Relaxed structures: Y2Pd2In

Films of Y2Pd2In with (100) faces were cut to different thicknesses. Each has the bulk's composition, and bare surfaces. The in-plane lattice was held at the bulk's, and all atoms relaxed.

Y2Pd2In (P4/mbm), relaxed in r2SCAN+SOC:
{"group": "P4/mbm", "cell": {"a": 7.74, "c": 3.667}, "sites": [["In", "2b", 0, 0, 0.5], ["Pd", "4h", 0.1272, 0.3728, 0.5], ["Y", "4g", 0.1745, 0.6745, 0]]}

The (100) surface of Y2Pd2In (P4/mbm), 3.8 Å film, relaxed in r2SCAN:
5
Lattice="7.7437 0 0 0 3.6646 0 0 0 15.6622" pbc="T T F"
Y 5.117 0 6.672
Pd 2.703 1.832 6.967
In 0 1.832 7.831
Pd 5.041 1.832 8.695
Y 2.626 0 8.99

The (100) surface of Y2Pd2In (P4/mbm), 3.8 Å film, relaxed in PBEsol:
5
Lattice="7.6627 0 0 0 3.63 0 0 0 15.6622" pbc="T T F"
Y 5.016 0 6.632
Pd 2.655 1.815 7.02
In 0 1.815 7.831
Pd 5.008 1.815 8.642
Y 2.646 0 9.031

The (100) surface of Y2Pd2In (P4/mbm), 3.8 Å film, relaxed in r2SCAN+SOC:
5
Lattice="7.74 0 0 0 3.6672 0 0 0 15.6622" pbc="T T F"
Y 5.113 0 6.668
Pd 2.7 1.834 6.972
In 0 1.834 7.831
Pd 5.04 1.834 8.69
Y 2.627 0 8.994

The (100) surface of Y2Pd2In (P4/mbm), 7.7 Å film, relaxed in r2SCAN:
10
Lattice="7.7437 0 0 0 3.6646 0 0 0 19.4935" pbc="T T F"
Y 5.192 0 6.703
Pd 2.868 1.832 6.833
In 0.009 1.832 7.871
Pd 4.894 1.832 8.796
Y 2.525 0 9.046
Y 6.397 0 10.447
Pd 1.022 1.832 10.698
In 3.881 1.832 11.622
Pd 6.74 1.832 12.661
Y 1.32 0 12.791

The (100) surface of Y2Pd2In (P4/mbm), 7.7 Å film, relaxed in PBEsol:
10
Lattice="7.6627 0 0 0 3.63 0 0 0 19.4935" pbc="T T F"
Y 5.102 0 6.706
Pd 2.805 1.815 6.885
In 0.036 1.815 7.879
Pd 4.857 1.815 8.779
Y 2.526 0 9.089
Y 6.357 0 10.405
Pd 1.025 1.815 10.714
In 3.867 1.815 11.615
Pd 6.636 1.815 12.609
Y 1.271 0 12.787

The (100) surface of Y2Pd2In (P4/mbm), 7.7 Å film, relaxed in r2SCAN+SOC:
10
Lattice="7.74 0 0 0 3.6672 0 0 0 19.4935" pbc="T T F"
Y 5.188 0 6.701
Pd 2.866 1.834 6.833
In 0.009 1.834 7.874
Pd 4.894 1.834 8.793
Y 2.524 0 9.046
Y 6.394 0 10.448
Pd 1.024 1.834 10.7
In 3.879 1.834 11.619
Pd 6.736 1.834 12.66
Y 1.318 0 12.792

The (100) surface of Y2Pd2In (P4/mbm), 11.5 Å film, relaxed in r2SCAN:
15
Lattice="7.7437 0 0 0 3.6646 0 0 0 23.3249" pbc="T T F"
Y 5.084 0 6.666
Pd 2.766 1.832 6.854
In 7.695 1.832 7.797
Pd 4.831 1.832 8.76
Y 2.495 0 9.103
Y 6.367 0 10.366
Pd 0.96 1.832 10.637
In 3.872 1.832 11.662
Pd 6.783 1.832 12.688
Y 1.377 0 12.959
Y 5.249 0 14.222
Pd 2.913 1.832 14.565
In 0.049 1.832 15.528
Pd 4.978 1.832 16.471
Y 2.66 0 16.659

The (100) surface of Y2Pd2In (P4/mbm), 11.5 Å film, relaxed in PBEsol:
15
Lattice="7.6627 0 0 0 3.63 0 0 0 23.3249" pbc="T T F"
Y 5.003 0 6.691
Pd 2.715 1.815 6.911
In 7.62 1.815 7.843
Pd 4.79 1.815 8.77
Y 2.482 0 9.142
Y 6.301 0 10.38
Pd 0.953 1.815 10.653
In 3.831 1.815 11.662
Pd 6.71 1.815 12.672
Y 1.362 0 12.945
Y 5.18 0 14.183
Pd 2.873 1.815 14.555
In 0.042 1.815 15.482
Pd 4.948 1.815 16.414
Y 2.66 0 16.634

The (100) surface of Y2Pd2In (P4/mbm), 11.5 Å film, relaxed in r2SCAN+SOC:
15
Lattice="7.74 0 0 0 3.6672 0 0 0 23.3249" pbc="T T F"
Y 5.082 0 6.665
Pd 2.763 1.834 6.857
In 7.692 1.834 7.801
Pd 4.831 1.834 8.758
Y 2.496 0 9.105
Y 6.364 0 10.368
Pd 0.96 1.834 10.637
In 3.87 1.834 11.662
Pd 6.78 1.834 12.688
Y 1.376 0 12.957
Y 5.244 0 14.22
Pd 2.909 1.834 14.567
In 0.048 1.834 15.524
Pd 4.977 1.834 16.468
Y 2.658 0 16.66

The (100) surface of Y2Pd2In (P4/mbm), 15.3 Å film, relaxed in r2SCAN:
20
Lattice="7.7437 0 0 0 3.6646 0 0 0 27.1562" pbc="T T F"
Y 5.142 0 6.656
Pd 2.809 1.832 6.843
In 7.734 1.832 7.767
Pd 4.859 1.832 8.757
Y 2.52 0 9.078
Y 6.415 0 10.337
Pd 1.018 1.832 10.64
In 3.89 1.832 11.636
Pd 6.808 1.832 12.633
Y 1.395 0 13.008
Y 5.266 0 14.149
Pd 2.936 1.832 14.523
In 0.019 1.832 15.52
Pd 4.89 1.832 16.516
Y 2.543 0 16.819
Y 6.392 0 18.079
Pd 0.987 1.832 18.4
In 3.862 1.832 19.389
Pd 6.681 1.832 20.313
Y 1.271 0 20.5

The (100) surface of Y2Pd2In (P4/mbm), 15.3 Å film, relaxed in PBEsol:
20
Lattice="7.6627 0 0 0 3.63 0 0 0 27.1562" pbc="T T F"
Y 5.059 0 6.699
Pd 2.762 1.815 6.92
In 0 1.815 7.838
Pd 4.826 1.815 8.783
Y 2.515 0 9.139
Y 6.35 0 10.372
Pd 1.009 1.815 10.671
In 3.857 1.815 11.661
Pd 6.73 1.815 12.642
Y 1.374 0 13.009
Y 5.205 0 14.148
Pd 2.899 1.815 14.514
In 0.025 1.815 15.496
Pd 4.84 1.815 16.486
Y 2.519 0 16.785
Y 6.346 0 18.017
Pd 0.995 1.815 18.373
In 3.832 1.815 19.318
Pd 6.593 1.815 20.236
Y 1.228 0 20.458

The (100) surface of Y2Pd2In (P4/mbm), 15.3 Å film, relaxed in r2SCAN+SOC:
20
Lattice="7.74 0 0 0 3.6672 0 0 0 27.1562" pbc="T T F"
Y 5.138 0 6.657
Pd 2.806 1.834 6.845
In 7.73 1.834 7.775
Pd 4.86 1.834 8.755
Y 2.521 0 9.08
Y 6.411 0 10.341
Pd 1.018 1.834 10.64
In 3.888 1.834 11.636
Pd 6.805 1.834 12.634
Y 1.393 0 13.007
Y 5.263 0 14.149
Pd 2.935 1.834 14.523
In 0.018 1.834 15.52
Pd 4.888 1.834 16.516
Y 2.541 0 16.815
Y 6.391 0 18.076
Pd 0.99 1.834 18.401
In 3.86 1.834 19.382
Pd 6.676 1.834 20.311
Y 1.268 0 20.5
